Relaxed structures: W4Se5Te3

In W4Se5Te3, one W atom in 8 (site 2 of 4) was replaced by V, Fe or Ta. All runs used one cell of 24 atoms, in which the atoms and the lattice relaxed.

V substituting for W (site 2 of 4) in W4Se5Te3 (Pm), 1 in 8, relaxed in rVV10:
24
Lattice="-5.9623 -3.4537 0.0353 5.9623 -3.4537 -0.0353 -0.0845 3.4537 13.5779" pbc="T T T"
Te 1.854 -3.473 1.61
Te -4.108 -3.434 1.646
Se -1.11 -1.727 1.839
Se -1.073 -5.181 1.861
V 0.855 -5.181 3.491
W -2.057 -3.458 3.505
W 3.905 -3.449 3.469
W 0.85 -1.727 3.495
Se 1.881 -3.484 5.046
Se 1.881 0.03 5.046
Se 4.896 -1.727 5.104
Se -1.108 -1.727 5.176
Te 1.013 -1.727 8.217
Te -4.953 -1.727 8.256
Se -1.981 -3.455 8.506
Se -1.981 0.001 8.506
W -0.976 -1.727 10.131
W 2.013 0 10.124
W -0.976 1.727 10.134
W -3.949 0 10.159
Se 1.017 -1.727 11.758
Se 1.017 1.727 11.761
Te 4.018 0.001 12.028
Te -1.944 -0.001 12.063

V substituting for W (site 2 of 4) in W4Se5Te3 (Pm), 1 in 8, relaxed in r2SCAN+rVV10:
24
Lattice="-5.8714 -3.3985 0.0332 5.8714 -3.3985 -0.0332 -0.0789 3.3985 13.5076" pbc="T T T"
Te 1.831 -3.418 1.629
Te -4.04 -3.379 1.662
Se -1.054 -5.098 1.875
Se -1.089 -1.699 1.855
V 0.844 -5.098 3.477
W -2.022 -3.402 3.49
W 3.85 -3.395 3.457
W 0.84 -1.699 3.48
Se 1.856 -3.427 5.005
Se 1.856 0.029 5.005
Se -1.087 -1.699 5.131
Se 4.824 -1.699 5.063
Te -4.877 -1.699 8.23
Te 0.998 -1.699 8.193
Se -1.949 -3.399 8.479
Se -1.949 0.001 8.479
W -0.959 -1.699 10.075
W -3.888 0 10.101
W 1.983 0 10.067
W -0.959 1.699 10.078
Se 1.002 -1.699 11.672
Se 1.003 1.699 11.674
Te 3.956 0.001 11.939
Te -1.915 -0.001 11.972

Fe substituting for W (site 2 of 4) in W4Se5Te3 (Pm), 1 in 8, spin-polarized, relaxed in rVV10:
24
Lattice="-5.9685 -3.4454 0.0215 5.9685 -3.4454 -0.0215 -0.0484 3.4454 13.636" pbc="T T T"
Te 1.874 -3.467 1.636
Te -4.094 -3.423 1.657
Se -1.088 -1.723 1.83
Se -1.074 -5.168 1.858
Fe 0.821 -5.168 3.467
W 3.944 -3.457 3.489
W -2.024 -3.433 3.511
W 0.842 -1.723 3.512
Se 1.885 -3.503 5.028
Se 1.885 0.058 5.028
Se 4.915 -1.723 5.109
Se -1.095 -1.723 5.216
Te -4.929 -1.723 8.298
Te 1.047 -1.723 8.271
Se -1.954 -3.446 8.554
Se -1.954 0 8.554
W -0.948 -1.723 10.187
W -3.927 -0.001 10.208
W 2.042 0.001 10.187
W -0.949 1.723 10.188
Se 1.041 -1.723 11.819
Se 1.04 1.723 11.822
Te -1.924 -0.001 12.113
Te 4.044 0.001 12.091

Fe substituting for W (site 2 of 4) in W4Se5Te3 (Pm), 1 in 8, spin-polarized, relaxed in r2SCAN+rVV10:
24
Lattice="-5.8795 -3.3894 0.0246 5.8795 -3.3894 -0.0246 -0.0548 3.3894 13.6273" pbc="T T T"
Te -4.028 -3.376 1.675
Te 1.851 -3.403 1.651
Se -1.079 -5.084 1.876
Se -1.074 -1.695 1.865
Fe 0.802 -5.084 3.462
W -2.001 -3.377 3.512
W 3.878 -3.401 3.488
W 0.834 -1.695 3.509
Se 1.858 -3.437 5.01
Se 1.858 0.048 5.01
Se 4.815 -1.695 5.089
Se -1.077 -1.695 5.179
Te -4.859 -1.695 8.325
Te 1.025 -1.695 8.295
Se -1.928 -3.389 8.579
Se -1.928 0 8.579
W -0.935 -1.695 10.181
W -3.871 0 10.201
W 2.009 0 10.176
W -0.937 1.695 10.181
Se 1.024 -1.695 11.781
Se 1.023 1.695 11.782
Te 3.981 0 12.048
Te -1.899 0 12.072

Ta substituting for W (site 2 of 4) in W4Se5Te3 (Pm), 1 in 8, relaxed in rVV10:
24
Lattice="-5.9824 -3.468 0.0541 5.9824 -3.468 -0.0541 -0.1322 3.468 13.6138" pbc="T T T"
Te -4.115 -3.485 1.622
Te 1.867 -3.451 1.568
Se -1.143 -5.202 1.834
Se -1.129 -1.734 1.856
Ta 0.853 -5.202 3.504
W -2.083 -3.475 3.514
W 3.899 -3.461 3.46
W 0.851 -1.734 3.492
Se 1.913 -3.447 5.102
Se 4.85 -1.734 5.139
Se 1.913 -0.021 5.102
Se -1.116 -1.734 5.171
Te 0.971 -1.734 8.249
Te -5.011 -1.734 8.303
Se -2.029 -3.468 8.544
Se -2.029 0 8.544
W 1.984 0 10.145
W -1.018 -1.734 10.164
W -3.998 0 10.2
W -1.016 1.734 10.164
Se 0.989 -1.734 11.779
Se 0.989 1.734 11.778
Te 4.002 0 12.038
Te -1.981 0 12.092

Ta substituting for W (site 2 of 4) in W4Se5Te3 (Pm), 1 in 8, relaxed in r2SCAN+rVV10:
24
Lattice="-5.893 -3.4138 0.0502 5.893 -3.4138 -0.0502 -0.1218 3.4138 13.5421" pbc="T T T"
Te -4.047 -3.432 1.638
Te 1.846 -3.395 1.588
Se -1.124 -5.121 1.85
Se -1.109 -1.707 1.874
W 3.844 -3.407 3.449
Ta 0.843 -5.121 3.489
W -2.049 -3.42 3.5
W 0.841 -1.707 3.479
Se 1.885 -3.392 5.058
Se -1.096 -1.707 5.125
Se 4.78 -1.707 5.096
Se 1.885 -0.022 5.058
Te 0.963 -1.707 8.224
Te -4.93 -1.707 8.274
Se -1.992 -3.414 8.517
Se -1.992 0 8.517
W -0.995 -1.707 10.106
W -3.934 0 10.138
W 1.959 0 10.088
W -0.994 1.707 10.106
Se 0.979 -1.707 11.691
Se 0.98 1.707 11.69
Te 3.945 0 11.949
Te -1.948 0 11.999
